Relaxed structures: ZrMoN2

Shear strain was applied to ZrMoN2 between [0001] and [1-100]. The strain is the decrease of the right angle between them, in hundredths of a radian. Only the atoms relaxed in the strained cells.

ZrMoN2 (P3m1), unstable to distortion according to a learned potential, relaxed in r2SCAN (VASP):
{"group": "P3m1", "cell": {"a": 2.986, "c": 17.329}, "sites": [["Mo", "1a", 0, 0, 0.0016], ["Mo", "1a", 0, 0, 0.3364], ["Mo", "1a", 0, 0, 0.4959], ["N", "1b", "1/3", "2/3", 0.257], ["N", "1b", "1/3", "2/3", 0.5746], ["N", "1b", "1/3", "2/3", 0.9221], ["N", "1c", "2/3", "1/3", 0.0812], ["N", "1c", "2/3", "1/3", 0.4162], ["N", "1c", "2/3", "1/3", 0.7488], ["Zr", "1a", 0, 0, 0.169], ["Zr", "1a", 0, 0, 0.6627], ["Zr", "1a", 0, 0, 0.8347]]}

ZrMoN2 (P3m1), +1.12% shear strain between [0001] and [1-100], relaxed in r2SCAN (VASP):
{"group": "Cm", "cell": {"a": 5.171, "b": 2.986, "c": 17.33, "beta": 90.64}, "sites": [["Mo", "2a", 0.0006, 0, 0.4959], ["Mo", "2a", 0.4994, 0.5, 0.0016], ["Mo", "2a", 0.4999, 0.5, 0.3364], ["N", "2a", 0.1657, 0.5, 0.9221], ["N", "2a", 0.1661, 0.5, 0.257], ["N", "2a", 0.1677, 0.5, 0.5746], ["N", "2a", 0.3332, 0, 0.0812], ["N", "2a", 0.3336, 0, 0.4162], ["N", "2a", 0.3337, 0, 0.7488], ["Zr", "2a", 0.0012, 0, 0.6627], ["Zr", "2a", 0.4993, 0.5, 0.8347], ["Zr", "2a", 0.4995, 0.5, 0.1689]]}

ZrMoN2 (P3m1), +1.12% shear strain between [0001] and [1-100], relaxed in PBEsol (Quantum ESPRESSO):
{"group": "Cm", "cell": {"a": 5.112, "b": 2.951, "c": 17.312, "beta": 90.64}, "sites": [["Mo", "2a", 0.0005, 0, 0.4958], ["Mo", "2a", 0.4996, 0.5, 0.0017], ["Mo", "2a", 0.4999, 0.5, 0.3362], ["N", "2a", 0.1658, 0.5, 0.9233], ["N", "2a", 0.166, 0.5, 0.2577], ["N", "2a", 0.1676, 0.5, 0.5735], ["N", "2a", 0.3335, 0, 0.0808], ["N", "2a", 0.3335, 0, 0.416], ["N", "2a", 0.3336, 0, 0.7486], ["Zr", "2a", 0.0008, 0, 0.6628], ["Zr", "2a", 0.4996, 0.5, 0.8346], ["Zr", "2a", 0.4997, 0.5, 0.1689]]}

ZrMoN2 (P3m1), +2.25% shear strain between [0001] and [1-100], relaxed in r2SCAN (VASP):
{"group": "Cm", "cell": {"a": 5.171, "b": 2.986, "c": 17.331, "beta": 91.29}, "sites": [["Mo", "2a", 0.0013, 0, 0.4958], ["Mo", "2a", 0.4987, 0.5, 0.0016], ["Mo", "2a", 0.4997, 0.5, 0.3364], ["N", "2a", 0.1647, 0.5, 0.9221], ["N", "2a", 0.1653, 0.5, 0.257], ["N", "2a", 0.1686, 0.5, 0.5746], ["N", "2a", 0.3331, 0, 0.0812], ["N", "2a", 0.3339, 0, 0.4162], ["N", "2a", 0.3344, 0, 0.7489], ["Zr", "2a", 0.0024, 0, 0.6627], ["Zr", "2a", 0.4988, 0.5, 0.8347], ["Zr", "2a", 0.499, 0.5, 0.1689]]}

ZrMoN2 (P3m1), +2.25% shear strain between [0001] and [1-100], relaxed in PBEsol (Quantum ESPRESSO):
{"group": "Cm", "cell": {"a": 5.112, "b": 2.951, "c": 17.313, "beta": 91.29}, "sites": [["Mo", "2a", 0.001, 0, 0.4958], ["Mo", "2a", 0.4991, 0.5, 0.0017], ["Mo", "2a", 0.4998, 0.5, 0.3363], ["N", "2a", 0.1647, 0.5, 0.9233], ["N", "2a", 0.1652, 0.5, 0.2578], ["N", "2a", 0.1685, 0.5, 0.5735], ["N", "2a", 0.3336, 0, 0.0808], ["N", "2a", 0.3337, 0, 0.416], ["N", "2a", 0.3341, 0, 0.7486], ["Zr", "2a", 0.0017, 0, 0.6628], ["Zr", "2a", 0.4993, 0.5, 0.8346], ["Zr", "2a", 0.4993, 0.5, 0.1689]]}

ZrMoN2 (P3m1), +3.38% shear strain between [0001] and [1-100], relaxed in r2SCAN (VASP):
{"group": "Cm", "cell": {"a": 5.172, "b": 2.986, "c": 17.332, "beta": 91.94}, "sites": [["Mo", "2a", 0.002, 0, 0.4958], ["Mo", "2a", 0.498, 0.5, 0.0016], ["Mo", "2a", 0.4995, 0.5, 0.3364], ["N", "2a", 0.1635, 0.5, 0.9221], ["N", "2a", 0.1644, 0.5, 0.257], ["N", "2a", 0.1695, 0.5, 0.5747], ["N", "2a", 0.3331, 0, 0.0811], ["N", "2a", 0.3343, 0, 0.4162], ["N", "2a", 0.3353, 0, 0.7489], ["Zr", "2a", 0.0038, 0, 0.6627], ["Zr", "2a", 0.4983, 0.5, 0.8347], ["Zr", "2a", 0.4984, 0.5, 0.1689]]}

ZrMoN2 (P3m1), +3.38% shear strain between [0001] and [1-100], relaxed in PBEsol (Quantum ESPRESSO):
{"group": "Cm", "cell": {"a": 5.113, "b": 2.951, "c": 17.315, "beta": 91.94}, "sites": [["Mo", "2a", 0.0015, 0, 0.4958], ["Mo", "2a", 0.4986, 0.5, 0.0017], ["Mo", "2a", 0.4995, 0.5, 0.3363], ["N", "2a", 0.1636, 0.5, 0.9233], ["N", "2a", 0.1641, 0.5, 0.2578], ["N", "2a", 0.1694, 0.5, 0.5735], ["N", "2a", 0.3338, 0, 0.0807], ["N", "2a", 0.334, 0, 0.4159], ["N", "2a", 0.3349, 0, 0.7486], ["Zr", "2a", 0.0026, 0, 0.6628], ["Zr", "2a", 0.4989, 0.5, 0.1689], ["Zr", "2a", 0.499, 0.5, 0.8346]]}
